Relaxed structures: PtAg5

In PtAg5, one Ag atom in 20 (site 2 of 3) was replaced by Cu or Au. All runs used one cell of 24 atoms, in which the atoms and the lattice relaxed.

PtAg5 (P-6m2), relaxed in PBEsol:
{"group": "P-6m2", "cell": {"a": 2.819, "c": 14.184}, "sites": [["Ag", "1d", "1/3", "2/3", 0.5], ["Ag", "2g", 0, 0, 0.3323], ["Ag", "2h", "1/3", "2/3", 0.1651], ["Pt", "1a", 0, 0, 0]]}

PtAg5 (P-6m2), relaxed in HSE06:
{"group": "P-6m2", "cell": {"a": 2.861, "c": 14.446}, "sites": [["Ag", "1d", "1/3", "2/3", 0.5], ["Ag", "2g", 0, 0, 0.3312], ["Ag", "2h", "1/3", "2/3", 0.1633], ["Pt", "1a", 0, 0, 0]]}

PtAg5 (P-6m2), relaxed in HSE12s:
{"group": "P-6m2", "cell": {"a": 2.866, "c": 14.466}, "sites": [["Ag", "1d", "1/3", "2/3", 0.5], ["Ag", "2g", 0, 0, 0.3309], ["Ag", "2h", "1/3", "2/3", 0.1627], ["Pt", "1a", 0, 0, 0]]}

Cu substituting for Ag (site 2 of 3) in PtAg5 (P-6m2), 1 in 20, relaxed in r2SCAN:
{"group": "P3m1", "cell": {"a": 5.671, "c": 14.296}, "sites": [["Ag", "1a", 0, 0, 0.6665], ["Ag", "1c", "2/3", "1/3", 0.1649], ["Ag", "1c", "2/3", "1/3", 0.5003], ["Ag", "1c", "2/3", "1/3", 0.8356], ["Ag", "3d", 0.0007, 0.5003, 0.6669], ["Ag", "3d", 0.1653, 0.3305, 0.1684], ["Ag", "3d", 0.1653, 0.3306, 0.496], ["Ag", "3d", 0.1666, 0.3332, 0.8354], ["Ag", "3d", 0.5006, 0.0011, 0.3319], ["Cu", "1a", 0, 0, 0.3314], ["Pt", "1a", 0, 0, 0.0014], ["Pt", "3d", 0.0012, 0.5006, 0.0014]]}

Cu substituting for Ag (site 2 of 3) in PtAg5 (P-6m2), 1 in 20, relaxed in PBEsol:
{"group": "P3m1", "cell": {"a": 5.618, "c": 14.116}, "sites": [["Ag", "1a", 0, 0, 0.6661], ["Ag", "1c", "2/3", "1/3", 0.1654], ["Ag", "1c", "2/3", "1/3", 0.5002], ["Ag", "1c", "2/3", "1/3", 0.835], ["Ag", "3d", 0.0007, 0.5003, 0.6665], ["Ag", "3d", 0.1653, 0.3307, 0.1687], ["Ag", "3d", 0.1654, 0.3308, 0.4963], ["Ag", "3d", 0.1666, 0.3332, 0.8349], ["Ag", "3d", 0.5005, 0.001, 0.3324], ["Cu", "1a", 0, 0, 0.3322], ["Pt", "1a", 0, 0, 0.0013], ["Pt", "3d", 0.001, 0.5005, 0.0013]]}

Cu substituting for Ag (site 2 of 3) in PtAg5 (P-6m2), 1 in 20, relaxed in HSE06:
{"group": "P3m1", "cell": {"a": 5.701, "c": 14.381}, "sites": [["Ag", "1a", 0, 0, 0.6672], ["Ag", "1c", "2/3", "1/3", 0.1637], ["Ag", "1c", "2/3", "1/3", 0.5001], ["Ag", "1c", "2/3", "1/3", 0.8369], ["Ag", "3d", 0.0005, 0.5003, 0.6677], ["Ag", "3d", 0.1655, 0.331, 0.1667], ["Ag", "3d", 0.1655, 0.3311, 0.4964], ["Ag", "3d", 0.1666, 0.3332, 0.8367], ["Ag", "3d", 0.5004, 0.0009, 0.3313], ["Cu", "1a", 0, 0, 0.331], ["Pt", "1a", 0, 0, 0.0013], ["Pt", "3d", 0.0011, 0.5005, 0.0012]]}

Cu substituting for Ag (site 2 of 3) in PtAg5 (P-6m2), 1 in 20, relaxed in HSE12s:
{"group": "P3m1", "cell": {"a": 5.709, "c": 14.405}, "sites": [["Ag", "1a", 0, 0, 0.6675], ["Ag", "1c", "2/3", "1/3", 0.1632], ["Ag", "1c", "2/3", "1/3", 0.5001], ["Ag", "1c", "2/3", "1/3", 0.8375], ["Ag", "3d", 0.0005, 0.5003, 0.6681], ["Ag", "3d", 0.1656, 0.3312, 0.166], ["Ag", "3d", 0.1656, 0.3312, 0.4965], ["Ag", "3d", 0.1666, 0.3332, 0.8373], ["Ag", "3d", 0.5004, 0.0008, 0.331], ["Cu", "1a", 0, 0, 0.3307], ["Pt", "1a", 0, 0, 0.0012], ["Pt", "3d", 0.001, 0.5005, 0.0012]]}

Au substituting for Ag (site 2 of 3) in PtAg5 (P-6m2), 1 in 20, relaxed in r2SCAN:
{"group": "P3m1", "cell": {"a": 5.694, "c": 14.374}, "sites": [["Ag", "1a", 0, 0, 0.6686], ["Ag", "1c", "2/3", "1/3", 0.1637], ["Ag", "1c", "2/3", "1/3", 0.5011], ["Ag", "1c", "2/3", "1/3", 0.8354], ["Ag", "3d", 0.0002, 0.5001, 0.6682], ["Ag", "3d", 0.1667, 0.3334, 0.8354], ["Ag", "3d", 0.1667, 0.3334, 0.1643], ["Ag", "3d", 0.1668, 0.3336, 0.5003], ["Ag", "3d", 0.5002, 0.0004, 0.3317], ["Au", "1a", 0, 0, 0.3318], ["Pt", "1a", 0, 0, 0.9998], ["Pt", "3d", 0.0003, 0.5002, 0.9999]]}

Au substituting for Ag (site 2 of 3) in PtAg5 (P-6m2), 1 in 20, relaxed in PBEsol:
{"group": "P3m1", "cell": {"a": 5.64, "c": 14.19}, "sites": [["Ag", "1a", 0, 0, 0.6681], ["Ag", "1c", "2/3", "1/3", 0.1644], ["Ag", "1c", "2/3", "1/3", 0.5008], ["Ag", "1c", "2/3", "1/3", 0.8349], ["Ag", "3d", 0.0001, 0.5001, 0.6678], ["Ag", "3d", 0.1667, 0.3333, 0.1648], ["Ag", "3d", 0.1667, 0.3333, 0.8349], ["Ag", "3d", 0.1667, 0.3335, 0.5003], ["Ag", "3d", 0.5002, 0.0004, 0.3322], ["Au", "1a", 0, 0, 0.3324], ["Pt", "1a", 0, 0, 0.9998], ["Pt", "3d", 0.0003, 0.5001, 0.9999]]}

Au substituting for Ag (site 2 of 3) in PtAg5 (P-6m2), 1 in 20, relaxed in HSE06:
{"group": "P3m1", "cell": {"a": 5.724, "c": 14.433}, "sites": [["Ag", "1a", 0, 0, 0.669], ["Ag", "1c", "2/3", "1/3", 0.1624], ["Ag", "1c", "2/3", "1/3", 0.501], ["Ag", "1c", "2/3", "1/3", 0.8368], ["Ag", "3d", 0.0002, 0.5001, 0.6686], ["Ag", "3d", 0.1665, 0.3331, 0.1633], ["Ag", "3d", 0.1666, 0.3332, 0.4999], ["Ag", "3d", 0.1667, 0.3334, 0.8367], ["Ag", "3d", 0.5003, 0.0005, 0.3312], ["Au", "1a", 0, 0, 0.3313], ["Pt", "1a", 0, 0, 0.9999], ["Pt", "3d", 0.0005, 0.5003, 0.0001]]}

Au substituting for Ag (site 2 of 3) in PtAg5 (P-6m2), 1 in 20, relaxed in HSE12s:
{"group": "P3m1", "cell": {"a": 5.733, "c": 14.452}, "sites": [["Ag", "1a", 0, 0, 0.6693], ["Ag", "1c", "2/3", "1/3", 0.1619], ["Ag", "1c", "2/3", "1/3", 0.501], ["Ag", "1c", "2/3", "1/3", 0.8373], ["Ag", "3d", 0.0002, 0.5001, 0.6689], ["Ag", "3d", 0.1665, 0.333, 0.1629], ["Ag", "3d", 0.1666, 0.3332, 0.4998], ["Ag", "3d", 0.1667, 0.3334, 0.8372], ["Ag", "3d", 0.5003, 0.0005, 0.331], ["Au", "1a", 0, 0, 0.3309], ["Pt", "1a", 0, 0, 0.9999], ["Pt", "3d", 0.0005, 0.5003, 0.0001]]}
